Relaxed structures: TaVMo6

One point defect at a time was put into TaVMo6: V-on-Mo antisite (site 1 of 3); V-on-Mo antisite (site 2 of 3). The perfect cell has 32 atoms. Its lattice was held, and the atoms relaxed.

TaVMo6 (P4/mmm), relaxed in r2SCAN:
{"group": "P4/mmm", "cell": {"a": 4.448, "c": 6.299}, "sites": [["Mo", "1b", 0, 0, 0.5], ["Mo", "1c", 0.5, 0.5, 0], ["Mo", "4i", 0, 0.5, 0.2549], ["Ta", "1a", 0, 0, 0], ["V", "1d", 0.5, 0.5, 0.5]]}

TaVMo6 (P4/mmm), relaxed in PBEsol:
{"group": "P4/mmm", "cell": {"a": 4.418, "c": 6.26}, "sites": [["Mo", "1b", 0, 0, 0.5], ["Mo", "1c", 0.5, 0.5, 0], ["Mo", "4i", 0, 0.5, 0.255], ["Ta", "1a", 0, 0, 0], ["V", "1d", 0.5, 0.5, 0.5]]}

TaVMo6 (P4/mmm), relaxed in r2SCAN+SOC:
{"group": "P4/mmm", "cell": {"a": 4.448, "c": 6.3}, "sites": [["Mo", "1b", 0, 0, 0.5], ["Mo", "1c", 0.5, 0.5, 0], ["Mo", "4i", 0, 0.5, 0.2549], ["Ta", "1a", 0, 0, 0], ["V", "1d", 0.5, 0.5, 0.5]]}

A neutral V-on-Mo antisite (site 1 of 3) in TaVMo6 (P4/mmm), 32-atom cell, relaxed in r2SCAN:
{"group": "I4/mmm", "cell": {"a": 8.897, "c": 12.598}, "sites": [["Mo", "2b", 0, 0, 0.5], ["Mo", "4c", 0, 0.5, 0], ["Mo", "8f", 0.25, 0.25, 0.25], ["Mo", "16n", 0, 0.2492, 0.1219], ["Mo", "16n", 0, 0.2498, 0.3774], ["Ta", "4d", 0, 0.5, 0.25], ["Ta", "4e", 0, 0, 0.2487], ["V", "2a", 0, 0, 0], ["V", "8h", 0.2489, 0.2489, 0]]}

A neutral V-on-Mo antisite (site 1 of 3) in TaVMo6 (P4/mmm), 32-atom cell, relaxed in PBEsol:
{"group": "I4/mmm", "cell": {"a": 8.836, "c": 12.52}, "sites": [["Mo", "2b", 0, 0, 0.5], ["Mo", "4c", 0, 0.5, 0], ["Mo", "8f", 0.25, 0.25, 0.25], ["Mo", "16n", 0, 0.2491, 0.1218], ["Mo", "16n", 0, 0.2498, 0.3775], ["Ta", "4d", 0, 0.5, 0.25], ["Ta", "4e", 0, 0, 0.2488], ["V", "2a", 0, 0, 0], ["V", "8h", 0.2489, 0.2489, 0]]}

A neutral V-on-Mo antisite (site 1 of 3) in TaVMo6 (P4/mmm), 32-atom cell, relaxed in r2SCAN+SOC:
{"group": "I4/mmm", "cell": {"a": 8.897, "c": 12.601}, "sites": [["Mo", "2b", 0, 0, 0.5], ["Mo", "4c", 0, 0.5, 0], ["Mo", "8f", 0.25, 0.25, 0.25], ["Mo", "16n", 0, 0.2492, 0.1219], ["Mo", "16n", 0, 0.2498, 0.3774], ["Ta", "4d", 0, 0.5, 0.25], ["Ta", "4e", 0, 0, 0.2487], ["V", "2a", 0, 0, 0], ["V", "8h", 0.2489, 0.2489, 0]]}

A neutral V-on-Mo antisite (site 2 of 3) in TaVMo6 (P4/mmm), 32-atom cell, relaxed in r2SCAN:
{"group": "I4/mmm", "cell": {"a": 8.897, "c": 12.598}, "sites": [["Mo", "2a", 0, 0, 0], ["Mo", "4c", 0, 0.5, 0], ["Mo", "8f", 0.25, 0.25, 0.25], ["Mo", "16n", 0, 0.2491, 0.3728], ["Mo", "16n", 0, 0.2499, 0.1273], ["Ta", "8h", 0.2488, 0.2488, 0.5], ["V", "2b", 0, 0, 0.5], ["V", "4d", 0, 0.5, 0.25], ["V", "4e", 0, 0, 0.251]]}

A neutral V-on-Mo antisite (site 2 of 3) in TaVMo6 (P4/mmm), 32-atom cell, relaxed in PBEsol:
{"group": "I4/mmm", "cell": {"a": 8.836, "c": 12.52}, "sites": [["Mo", "2b", 0, 0, 0.5], ["Mo", "4c", 0, 0.5, 0], ["Mo", "8f", 0.25, 0.25, 0.25], ["Mo", "16n", 0, 0.249, 0.1272], ["Mo", "16n", 0, 0.2499, 0.3727], ["Ta", "8h", 0.2488, 0.2488, 0], ["V", "2a", 0, 0, 0], ["V", "4d", 0, 0.5, 0.25], ["V", "4e", 0, 0, 0.249]]}

A neutral V-on-Mo antisite (site 2 of 3) in TaVMo6 (P4/mmm), 32-atom cell, relaxed in r2SCAN+SOC:
{"group": "I4/mmm", "cell": {"a": 8.897, "c": 12.601}, "sites": [["Mo", "2b", 0, 0, 0.5], ["Mo", "4c", 0, 0.5, 0], ["Mo", "8f", 0.25, 0.25, 0.25], ["Mo", "16n", 0, 0.2491, 0.1272], ["Mo", "16n", 0, 0.2499, 0.3727], ["Ta", "8h", 0.2488, 0.2488, 0], ["V", "2a", 0, 0, 0], ["V", "4d", 0, 0.5, 0.25], ["V", "4e", 0, 0, 0.249]]}
